Relaxed structures: Rh5Al

In Rh5Al, one Al atom in 6 was replaced by Zn, In or Pb. All runs used one cell of 36 atoms, in which the atoms and the lattice relaxed.

Rh5Al (Cmmm), relaxed in r2SCAN:
{"group": "Cmmm", "cell": {"a": 3.791, "b": 11.446, "c": 3.788}, "sites": [["Al", "2c", 0, 0.5, 0.5], ["Rh", "2a", 0, 0, 0], ["Rh", "4i", 0, 0.3341, 0], ["Rh", "4j", 0, 0.167, 0.5]]}

Rh5Al (Cmmm), relaxed in PBEsol:
{"group": "Cmmm", "cell": {"a": 3.774, "b": 11.408, "c": 3.769}, "sites": [["Al", "2c", 0, 0.5, 0.5], ["Rh", "2a", 0, 0, 0], ["Rh", "4i", 0, 0.3335, 0], ["Rh", "4j", 0, 0.1678, 0.5]]}

Rh5Al (Cmmm), relaxed in HSE06:
{"group": "Cmmm", "cell": {"a": 3.777, "b": 11.335, "c": 3.783}, "sites": [["Al", "2c", 0, 0.5, 0.5], ["Rh", "2a", 0, 0, 0], ["Rh", "4i", 0, 0.3349, 0], ["Rh", "4j", 0, 0.1659, 0.5]]}

Rh5Al (Cmmm), relaxed in HSE03:
{"group": "Cmmm", "cell": {"a": 3.779, "b": 11.354, "c": 3.785}, "sites": [["Al", "2c", 0, 0.5, 0.5], ["Rh", "2a", 0, 0, 0], ["Rh", "4i", 0, 0.3347, 0], ["Rh", "4j", 0, 0.166, 0.5]]}

Zn substituting for Al in Rh5Al (Cmmm), 1 in 6, relaxed in r2SCAN:
{"group": "Cmmm", "cell": {"a": 11.37, "b": 11.453, "c": 7.573}, "sites": [["Al", "2d", 0, 0, 0.5], ["Al", "4g", 0.1663, 0.5, 0], ["Al", "4h", 0.1669, 0.5, 0.5], ["Rh", "4i", 0, 0.3328, 0], ["Rh", "4j", 0, 0.3323, 0.5], ["Rh", "4l", 0, 0.5, 0.2501], ["Rh", "8n", 0, 0.1662, 0.2503], ["Rh", "8o", 0.1674, 0, 0.2505], ["Rh", "8p", 0.1681, 0.1677, 0], ["Rh", "8q", 0.1663, 0.1667, 0.5], ["Rh", "16r", 0.1665, 0.3339, 0.2505], ["Zn", "2a", 0, 0, 0]]}

Zn substituting for Al in Rh5Al (Cmmm), 1 in 6, relaxed in PBEsol:
{"group": "Cmmm", "cell": {"a": 11.317, "b": 11.413, "c": 7.535}, "sites": [["Al", "2d", 0, 0, 0.5], ["Al", "4g", 0.1663, 0.5, 0], ["Al", "4h", 0.1668, 0.5, 0.5], ["Rh", "4i", 0, 0.3319, 0], ["Rh", "4j", 0, 0.3315, 0.5], ["Rh", "4l", 0, 0.5, 0.2501], ["Rh", "8n", 0, 0.1666, 0.2503], ["Rh", "8o", 0.1675, 0, 0.2505], ["Rh", "8p", 0.1678, 0.1682, 0], ["Rh", "8q", 0.1665, 0.1675, 0.5], ["Rh", "16r", 0.1665, 0.3333, 0.2503], ["Zn", "2a", 0, 0, 0]]}

Zn substituting for Al in Rh5Al (Cmmm), 1 in 6, relaxed in HSE06:
{"group": "Cmmm", "cell": {"a": 11.323, "b": 11.358, "c": 7.565}, "sites": [["Al", "2d", 0, 0, 0.5], ["Al", "4g", 0.1662, 0.5, 0], ["Al", "4h", 0.1675, 0.5, 0.5], ["Rh", "4i", 0, 0.3342, 0], ["Rh", "4j", 0, 0.3338, 0.5], ["Rh", "4l", 0, 0.5, 0.2504], ["Rh", "8n", 0, 0.166, 0.2502], ["Rh", "8o", 0.1673, 0, 0.2502], ["Rh", "8p", 0.1697, 0.1676, 0], ["Rh", "8q", 0.1654, 0.1654, 0.5], ["Rh", "16r", 0.1665, 0.3347, 0.2509], ["Zn", "2a", 0, 0, 0]]}

In substituting for Al in Rh5Al (Cmmm), 1 in 6, relaxed in r2SCAN:
{"group": "Cmmm", "cell": {"a": 11.41, "b": 11.498, "c": 7.605}, "sites": [["Al", "2d", 0, 0, 0.5], ["Al", "4g", 0.1669, 0.5, 0], ["Al", "4h", 0.1641, 0.5, 0.5], ["In", "2a", 0, 0, 0], ["Rh", "4i", 0, 0.3321, 0], ["Rh", "4j", 0, 0.334, 0.5], ["Rh", "4l", 0, 0.5, 0.2477], ["Rh", "8n", 0, 0.1687, 0.2561], ["Rh", "8o", 0.1709, 0, 0.2567], ["Rh", "8p", 0.1697, 0.1687, 0], ["Rh", "8q", 0.1674, 0.1675, 0.5], ["Rh", "16r", 0.166, 0.3336, 0.2498]]}

In substituting for Al in Rh5Al (Cmmm), 1 in 6, relaxed in PBEsol:
{"group": "Cmmm", "cell": {"a": 11.355, "b": 11.46, "c": 7.565}, "sites": [["Al", "2d", 0, 0, 0.5], ["Al", "4g", 0.1669, 0.5, 0], ["Al", "4h", 0.1641, 0.5, 0.5], ["In", "2a", 0, 0, 0], ["Rh", "4i", 0, 0.3314, 0], ["Rh", "4j", 0, 0.3331, 0.5], ["Rh", "4l", 0, 0.5, 0.2478], ["Rh", "8n", 0, 0.1691, 0.2555], ["Rh", "8o", 0.1708, 0, 0.2566], ["Rh", "8p", 0.1694, 0.1693, 0], ["Rh", "8q", 0.1673, 0.1684, 0.5], ["Rh", "16r", 0.1661, 0.333, 0.2498]]}

In substituting for Al in Rh5Al (Cmmm), 1 in 6, relaxed in HSE06:
{"group": "Cmmm", "cell": {"a": 11.37, "b": 11.384, "c": 7.601}, "sites": [["Al", "2d", 0, 0, 0.5], ["Al", "4g", 0.1665, 0.5, 0], ["Al", "4h", 0.1648, 0.5, 0.5], ["In", "2a", 0, 0, 0], ["Rh", "4i", 0, 0.3334, 0], ["Rh", "4j", 0, 0.3351, 0.5], ["Rh", "4l", 0, 0.5, 0.2483], ["Rh", "8n", 0, 0.168, 0.2571], ["Rh", "8o", 0.1707, 0, 0.256], ["Rh", "8p", 0.1712, 0.1679, 0], ["Rh", "8q", 0.1667, 0.1663, 0.5], ["Rh", "16r", 0.1659, 0.3345, 0.2497]]}

Pb substituting for Al in Rh5Al (Cmmm), 1 in 6, relaxed in r2SCAN:
{"group": "Cmmm", "cell": {"a": 11.435, "b": 11.499, "c": 7.631}, "sites": [["Al", "2d", 0, 0, 0.5], ["Al", "4g", 0.1658, 0.5, 0], ["Al", "4h", 0.163, 0.5, 0.5], ["Pb", "2a", 0, 0, 0], ["Rh", "4i", 0, 0.3321, 0], ["Rh", "4j", 0, 0.3343, 0.5], ["Rh", "4l", 0, 0.5, 0.2474], ["Rh", "8n", 0, 0.1692, 0.2585], ["Rh", "8o", 0.173, 0, 0.2591], ["Rh", "8p", 0.1709, 0.1686, 0], ["Rh", "8q", 0.168, 0.1676, 0.5], ["Rh", "16r", 0.1655, 0.3334, 0.25]]}

Pb substituting for Al in Rh5Al (Cmmm), 1 in 6, relaxed in PBEsol:
{"group": "Cmmm", "cell": {"a": 11.378, "b": 11.466, "c": 7.587}, "sites": [["Al", "2d", 0, 0, 0.5], ["Al", "4g", 0.166, 0.5, 0], ["Al", "4h", 0.163, 0.5, 0.5], ["Pb", "2a", 0, 0, 0], ["Rh", "4i", 0, 0.3314, 0], ["Rh", "4j", 0, 0.3334, 0.5], ["Rh", "4l", 0, 0.5, 0.2475], ["Rh", "8n", 0, 0.1697, 0.2577], ["Rh", "8o", 0.1727, 0, 0.2589], ["Rh", "8p", 0.1703, 0.1693, 0], ["Rh", "8q", 0.1679, 0.1685, 0.5], ["Rh", "16r", 0.1657, 0.3328, 0.25]]}

Pb substituting for Al in Rh5Al (Cmmm), 1 in 6, relaxed in HSE06:
{"group": "Cmmm", "cell": {"a": 11.378, "b": 11.394, "c": 7.629}, "sites": [["Al", "2b", 0, 0.5, 0], ["Al", "4i", 0, 0.1636, 0], ["Al", "4j", 0, 0.1653, 0.5], ["Pb", "2c", 0, 0.5, 0.5], ["Rh", "4g", 0.165, 0, 0], ["Rh", "4h", 0.1665, 0, 0.5], ["Rh", "4k", 0, 0, 0.2519], ["Rh", "8n", 0, 0.3273, 0.2417], ["Rh", "8o", 0.1683, 0.5, 0.2405], ["Rh", "8p", 0.1664, 0.3328, 0], ["Rh", "8q", 0.1674, 0.3278, 0.5], ["Rh", "16r", 0.1657, 0.1654, 0.2501]]}

Pb substituting for Al in Rh5Al (Cmmm), 1 in 6, relaxed in HSE03:
{"group": "Cmmm", "cell": {"a": 11.399, "b": 11.4, "c": 7.63}, "sites": [["Al", "2b", 0, 0.5, 0], ["Al", "4i", 0, 0.1636, 0], ["Al", "4j", 0, 0.1653, 0.5], ["Pb", "2c", 0, 0.5, 0.5], ["Rh", "4g", 0.165, 0, 0], ["Rh", "4h", 0.1665, 0, 0.5], ["Rh", "4k", 0, 0, 0.2519], ["Rh", "8n", 0, 0.3272, 0.2417], ["Rh", "8o", 0.1686, 0.5, 0.2408], ["Rh", "8p", 0.1664, 0.3327, 0], ["Rh", "8q", 0.1675, 0.328, 0.5], ["Rh", "16r", 0.1659, 0.1654, 0.25]]}
